Relaxed structures: SrAg2SeTe

Films of SrAg2SeTe with (11-20) faces were cut to different thicknesses. Each has the bulk's composition, and bare surfaces. The in-plane lattice was held at the bulk's, and all atoms relaxed.

The (11-20) surface of SrAg2SeTe (P3m1), 4.5 Å film, relaxed in HSE06 (VASP):
10
Lattice="7.4859 0 0 0 7.9476 0 0 0 15.2528" pbc="T T F"
Te 4.623 3.965 6.099
Se 0.972 1.263 6.566
Sr 2.715 6.721 6.797
Ag 7.388 3.714 6.857
Ag 5.608 1.557 7.125
Ag 5.608 5.531 8.128
Ag 7.388 7.688 8.395
Sr 2.715 2.747 8.456
Se 0.972 5.237 8.687
Te 4.623 7.939 9.154

The (11-20) surface of SrAg2SeTe (P3m1), 4.5 Å film, relaxed in PBEsol (VASP):
10
Lattice="7.3605 0 0 0 7.8036 0 0 0 15.2528" pbc="T T F"
Te 4.558 3.839 6.067
Se 0.972 1.288 6.525
Sr 2.681 6.609 6.774
Ag 7.26 3.636 6.992
Ag 5.478 1.536 7.207
Ag 5.478 5.438 8.046
Ag 7.26 7.538 8.261
Sr 2.681 2.707 8.478
Se 0.972 5.19 8.728
Te 4.558 7.74 9.186

The (11-20) surface of SrAg2SeTe (P3m1), 4.5 Å film, relaxed in r2SCAN (VASP):
10
Lattice="7.5105 0 0 0 7.9131 0 0 0 15.2528" pbc="T T F"
Te 4.65 3.916 6.065
Se 0.999 1.281 6.543
Sr 2.733 6.7 6.78
Ag 7.392 3.681 6.964
Ag 5.601 1.566 7.194
Ag 5.601 5.523 8.058
Ag 7.392 7.638 8.289
Sr 2.733 2.743 8.473
Se 0.999 5.238 8.71
Te 4.65 7.872 9.187

The (11-20) surface of SrAg2SeTe (P3m1), 6.8 Å film, relaxed in HSE06 (VASP):
15
Lattice="7.4859 0 0 0 7.9476 0 0 0 17.5056" pbc="T T F"
Te 4.638 4.003 6.196
Se 0.978 1.334 6.487
Sr 2.599 6.695 6.551
Ag 5.787 1.497 6.824
Ag 7.309 3.824 7.039
Ag 0.191 0.136 8.753
Sr 2.721 2.619 8.753
Ag 5.156 4.997 8.753
Se 1.086 5.369 8.753
Te 4.657 7.805 8.753
Ag 7.309 3.824 10.466
Ag 5.787 1.497 10.682
Se 0.978 1.334 11.019
Sr 2.599 6.695 10.955
Te 4.638 4.003 11.309

The (11-20) surface of SrAg2SeTe (P3m1), 6.8 Å film, relaxed in PBEsol (VASP):
15
Lattice="7.3605 0 0 0 7.8036 0 0 0 17.5056" pbc="T T F"
Te 4.574 3.904 6.202
Se 0.948 1.356 6.489
Sr 2.544 6.579 6.533
Ag 5.678 1.477 6.971
Ag 7.192 3.748 7.159
Ag 0.226 0.172 8.753
Sr 2.686 2.566 8.753
Ag 5.061 4.836 8.753
Se 1.065 5.344 8.753
Te 4.576 7.58 8.753
Ag 7.192 3.748 10.346
Ag 5.678 1.477 10.535
Se 0.948 1.356 11.016
Sr 2.544 6.579 10.972
Te 4.574 3.904 11.303

The (11-20) surface of SrAg2SeTe (P3m1), 6.8 Å film, relaxed in r2SCAN (VASP):
15
Lattice="7.5105 0 0 0 7.9131 0 0 0 17.5056" pbc="T T F"
Te 4.658 3.965 6.181
Se 0.983 1.348 6.48
Sr 2.603 6.669 6.517
Ag 5.83 1.499 6.921
Ag 7.298 3.818 7.133
Ag 0.208 0.158 8.753
Sr 2.733 2.602 8.753
Ag 5.154 4.928 8.753
Se 1.117 5.373 8.753
Te 4.659 7.731 8.753
Ag 7.298 3.818 10.373
Ag 5.83 1.499 10.584
Se 0.983 1.348 11.026
Sr 2.603 6.669 10.988
Te 4.658 3.965 11.325

The (11-20) surface of SrAg2SeTe (P3m1), 9.0 Å film, relaxed in HSE06 (VASP):
20
Lattice="7.4859 0 0 0 7.9476 0 0 0 19.7584" pbc="T T F"
Te 4.643 4.028 6.118
Se 0.934 1.276 6.499
Sr 2.611 6.668 6.637
Ag 5.726 1.534 6.829
Ag 7.361 3.784 6.937
Ag 5.433 5.225 8.528
Sr 2.693 2.666 8.554
Ag 0.074 0.008 8.713
Se 1.008 5.317 8.766
Te 4.642 7.908 8.799
Se 1.008 1.343 10.993
Te 4.642 3.934 10.959
Ag 0.074 3.982 11.045
Ag 5.433 1.251 11.231
Sr 2.693 6.64 11.205
Ag 7.361 7.758 12.821
Ag 5.726 5.508 12.93
Sr 2.611 2.694 13.122
Se 0.934 5.25 13.26
Te 4.643 0.054 13.64

The (11-20) surface of SrAg2SeTe (P3m1), 9.0 Å film, relaxed in PBEsol (VASP):
20
Lattice="7.3605 0 0 0 7.8036 0 0 0 19.7584" pbc="T T F"
Te 4.584 3.928 6.115
Se 0.906 1.288 6.487
Sr 2.564 6.54 6.667
Ag 5.626 1.519 6.951
Ag 7.249 3.719 7.042
Ag 5.295 5.076 8.523
Sr 2.651 2.616 8.559
Ag 0.11 0.05 8.702
Se 0.967 5.26 8.815
Te 4.585 7.723 8.837
Se 0.967 1.358 10.944
Te 4.585 3.821 10.921
Ag 0.11 3.952 11.056
Ag 5.295 1.175 11.236
Sr 2.651 6.517 11.199
Ag 7.249 7.621 12.716
Ag 5.626 5.421 12.808
Sr 2.564 2.638 13.092
Se 0.906 5.19 13.272
Te 4.584 0.026 13.644

The (11-20) surface of SrAg2SeTe (P3m1), 9.0 Å film, relaxed in r2SCAN (VASP):
20
Lattice="7.5105 0 0 0 7.9131 0 0 0 19.7584" pbc="T T F"
Te 4.671 3.997 6.093
Se 0.936 1.285 6.479
Sr 2.613 6.636 6.62
Ag 5.763 1.546 6.903
Ag 7.373 3.772 7.016
Sr 2.705 2.654 8.542
Ag 5.426 5.168 8.518
Ag 0.071 0.026 8.7
Se 1.022 5.314 8.788
Te 4.662 7.849 8.808
Se 1.022 1.357 10.97
Te 4.662 3.893 10.951
Ag 0.071 3.982 11.058
Ag 5.426 1.212 11.241
Sr 2.705 6.61 11.216
Ag 7.373 7.728 12.742
Ag 5.763 5.503 12.855
Sr 2.613 2.679 13.139
Se 0.936 5.242 13.279
Te 4.671 0.041 13.666
